Relaxed structures: Hf5S8Se2

Sheets with different numbers of layers were taken from layered Hf5S8Se2, stacked as in the bulk. Each sheet stands free in vacuum, and its atoms and in-plane lattice relaxed.

Hf5S8Se2 (C2/m), relaxed in rVV10:
{"group": "C2/m", "cell": {"a": 22.648, "b": 3.694, "c": 8.69, "beta": 105.22}, "sites": [["Hf", "2a", 0, 0, 0], ["Hf", "4i", 0.1016, 0.5, 0.8079], ["Hf", "4i", 0.2019, 0, 0.6029], ["S", "4i", 0.0142, 0.5, 0.2117], ["S", "4i", 0.1156, 0, 0.0182], ["S", "4i", 0.1847, 0.5, 0.3882], ["S", "4i", 0.2158, 0.5, 0.8158], ["Se", "4i", 0.0803, 0, 0.5727]]}

Hf5S8Se2 (C2/m), relaxed in r2SCAN+rVV10:
{"group": "C2/m", "cell": {"a": 22.5, "b": 3.656, "c": 8.665, "beta": 104.41}, "sites": [["Hf", "2a", 0, 0, 0], ["Hf", "4i", 0.101, 0.5, 0.806], ["Hf", "4i", 0.2015, 0, 0.6019], ["S", "4i", 0.0138, 0.5, 0.2095], ["S", "4i", 0.1146, 0, 0.0143], ["S", "4i", 0.1855, 0.5, 0.39], ["S", "4i", 0.2146, 0.5, 0.8125], ["Se", "4i", 0.081, 0, 0.5751]]}

A sheet of Hf5S8Se2 (C2/m), 1 layer, relaxed in r2SCAN+D3(BJ):
15
Lattice="15.9342 -0.0046 0 -0.4211 3.6437 0 0 0 16.17" pbc="T T F"
Se 11.31 3.153 6.398
S 8.338 0.964 6.642
S 14.726 1.702 6.63
S 2.132 0.246 6.723
S 5.007 2.425 6.742
Hf 12.599 1.456 8.008
Hf 9.209 2.911 8.039
Hf 0 0 8.085
Hf 6.304 0.729 8.131
Hf 2.914 2.183 8.162
S 10.506 1.214 9.428
S 13.381 3.393 9.447
S 0.787 1.937 9.54
S 7.175 2.675 9.528
Se 4.203 0.486 9.772

A sheet of Hf5S8Se2 (C2/m), 1 layer, relaxed in rVV10:
15
Lattice="16.0816 -0.0055 0 -0.4252 3.6792 0 0 0 16.17" pbc="T T F"
Se 11.414 3.183 6.369
S 8.419 0.973 6.625
S 14.861 1.718 6.614
S 2.151 0.249 6.705
S 5.053 2.448 6.723
Hf 12.716 1.47 8.013
Hf 9.294 2.938 8.043
Hf 0 0 8.085
Hf 6.363 0.735 8.127
Hf 2.941 2.204 8.157
S 10.604 1.226 9.447
S 7.238 2.701 9.545
S 13.505 3.425 9.465
S 0.795 1.956 9.556
Se 4.243 0.49 9.801

A sheet of Hf5S8Se2 (C2/m), 1 layer, relaxed in r2SCAN+rVV10:
15
Lattice="15.9192 -0.0048 0 -0.4208 3.6407 0 0 0 16.17" pbc="T T F"
Se 11.3 3.151 6.4
S 8.331 0.963 6.641
S 14.712 1.7 6.63
S 2.129 0.246 6.721
S 5.003 2.423 6.739
Hf 12.587 1.455 8.01
Hf 9.201 2.908 8.04
Hf 0 0 8.085
Hf 6.298 0.728 8.13
Hf 2.911 2.181 8.16
S 10.496 1.213 9.431
S 13.369 3.39 9.449
S 0.787 1.936 9.54
S 7.167 2.673 9.529
Se 4.199 0.485 9.77

A sheet of Hf5S8Se2 (C2/m), 2 layers, relaxed in r2SCAN+D3(BJ):
30
Lattice="15.9265 -0.0036 0 -0.4207 3.64 0 0 0 22.1117" pbc="T T F"
Se 11.314 3.152 6.451
S 2.1 0.243 6.628
S 8.382 0.969 6.644
S 14.684 1.697 6.626
S 5.031 2.426 6.653
Hf 2.917 2.181 8.042
Hf 0.001 0 8.051
Hf 6.308 0.729 8.062
Hf 12.595 1.456 8.066
Hf 9.209 2.909 8.079
S 10.496 1.213 9.48
S 0.822 1.939 9.475
S 7.134 2.669 9.5
S 13.411 3.394 9.48
Se 4.19 0.484 9.655
Se 2.047 0.237 12.457
S 8.331 0.963 12.632
S 14.608 1.688 12.611
S 4.994 2.421 12.637
S 11.246 3.144 12.632
Hf 12.533 1.448 14.033
Hf 9.148 2.902 14.046
Hf 15.434 3.628 14.05
Hf 6.236 0.721 14.061
Hf 2.899 2.179 14.07
S 4.136 0.478 15.484
S 0.785 1.935 15.458
S 7.059 2.66 15.486
S 13.36 3.388 15.467
Se 10.428 1.205 15.66

A sheet of Hf5S8Se2 (C2/m), 2 layers, relaxed in rVV10:
30
Lattice="16.0837 -0.0044 0 -0.425 3.6775 0 0 0 22.1117" pbc="T T F"
Se 11.425 3.184 6.446
S 2.116 0.244 6.614
S 8.473 0.979 6.644
S 14.822 1.713 6.627
S 5.083 2.451 6.639
Hf 2.946 2.204 8.036
Hf -0.001 0 8.063
Hf 6.371 0.736 8.065
Hf 12.718 1.47 8.095
Hf 9.299 2.938 8.104
S 10.598 1.225 9.523
S 0.834 1.96 9.5
S 7.197 2.695 9.531
S 13.547 3.429 9.521
Se 4.23 0.489 9.685
Se 2.068 0.239 12.427
S 8.409 0.972 12.591
S 14.759 1.706 12.581
S 5.039 2.446 12.612
S 11.358 3.176 12.589
Hf 6.299 0.728 14.049
Hf 12.658 1.463 14.008
Hf 9.239 2.931 14.017
Hf 15.585 3.665 14.047
Hf 2.927 2.202 14.075
S 4.182 0.483 15.498
S 0.789 1.955 15.473
S 7.135 2.688 15.485
S 13.483 3.422 15.467
Se 10.531 1.217 15.666

A sheet of Hf5S8Se2 (C2/m), 2 layers, relaxed in r2SCAN+rVV10:
30
Lattice="15.9186 -0.0039 0 -0.4206 3.6389 0 0 0 22.1117" pbc="T T F"
Se 11.31 3.151 6.446
S 2.102 0.243 6.626
S 8.379 0.968 6.64
S 14.679 1.697 6.62
S 5.03 2.425 6.652
Hf 0.002 0 8.047
Hf 2.917 2.181 8.041
Hf 6.306 0.729 8.061
Hf 12.59 1.455 8.06
Hf 9.207 2.908 8.075
S 10.493 1.213 9.477
S 0.822 1.939 9.474
S 7.134 2.668 9.501
S 13.406 3.393 9.477
Se 4.189 0.484 9.656
Se 2.044 0.236 12.456
S 8.326 0.962 12.635
S 14.598 1.687 12.611
S 4.991 2.421 12.638
S 11.238 3.143 12.634
Hf 12.525 1.448 14.037
Hf 6.231 0.72 14.065
Hf 2.896 2.178 14.07
Hf 9.141 2.9 14.051
Hf 15.425 3.626 14.051
S 4.131 0.477 15.486
S 0.783 1.934 15.46
S 7.052 2.659 15.491
S 13.352 3.387 15.472
Se 10.422 1.204 15.666
